Relaxed structures: Cs2TcBr6

Films of Cs2TcBr6 were cut with (110) or (111) faces. Each has the bulk's composition, and bare surfaces. Indices refer to the conventional cell of the ordered crystal (Fm-3m). The in-plane lattice was held at the bulk's, and all atoms relaxed.

Cs2TcBr6 (Fm-3m), relaxed in mBEEF (VASP):
{"group": "Fm-3m", "cell": {"a": 10.976}, "sites": [["Br", "24e", 0, 0, 0.2287], ["Cs", "8c", 0.25, 0.25, 0.25], ["Tc", "4a", 0, 0, 0]]}

The (111) surface of Cs2TcBr6 (Fm-3m), 12.1 Å film, relaxed in r2SCAN (our DFT code):
18
Lattice="7.5776 0 0 -3.7888 6.5624 0 0 0 22.0824" pbc="T T F"
Cs 0 0 6.498
Br 3.789 0.135 6.495
Br 2.012 3.214 6.495
Br 5.566 3.214 6.495
Tc 3.789 2.187 7.946
Br 2.011 1.161 9.402
Br 5.566 1.161 9.402
Br 3.789 4.24 9.402
Cs 0 4.375 9.481
Cs 3.789 2.187 12.601
Br 0 2.322 12.681
Br -1.778 5.401 12.681
Br 1.778 5.401 12.681
Tc 0 4.375 14.136
Cs 0 0 15.584
Br -1.777 3.349 15.587
Br 1.777 3.349 15.587
Br 0 6.427 15.587

The (111) surface of Cs2TcBr6 (Fm-3m), 12.1 Å film, relaxed in PBEsol (our DFT code):
18
Lattice="7.4157 0 0 -3.7078 6.4222 0 0 0 22.0824" pbc="T T F"
Cs 0 0 6.59
Br 3.708 0.11 6.585
Br 1.949 3.156 6.585
Br 5.467 3.156 6.585
Tc 3.708 2.141 8.035
Br 1.943 1.122 9.466
Br 5.472 1.122 9.466
Br 3.708 4.178 9.466
Cs 0 4.281 9.503
Cs 3.708 2.141 12.579
Br 0 2.244 12.616
Br -1.764 5.3 12.616
Br 1.764 5.3 12.616
Tc 0 4.281 14.048
Cs 0 0 15.493
Br -1.759 3.266 15.498
Br 1.759 3.266 15.498
Br 0 6.312 15.498

The (111) surface of Cs2TcBr6 (Fm-3m), 12.1 Å film, relaxed in mBEEF (VASP):
18
Lattice="7.7596 0 0 -3.8798 6.72 0 0 0 22.0824" pbc="T T F"
Cs 0 0 6.407
Br 3.88 0.188 6.401
Br 2.103 3.266 6.401
Br 5.656 3.266 6.401
Tc 3.88 2.24 7.838
Br 2.107 1.217 9.306
Br 5.652 1.217 9.306
Br 3.88 4.287 9.306
Cs 0 4.48 9.458
Cs 3.88 2.24 12.624
Br 0 2.433 12.777
Br -1.773 5.503 12.777
Br 1.773 5.503 12.777
Tc 0 4.48 14.244
Cs 0 0 15.676
Br -1.777 3.454 15.681
Br 1.777 3.454 15.681
Br 0 6.532 15.681
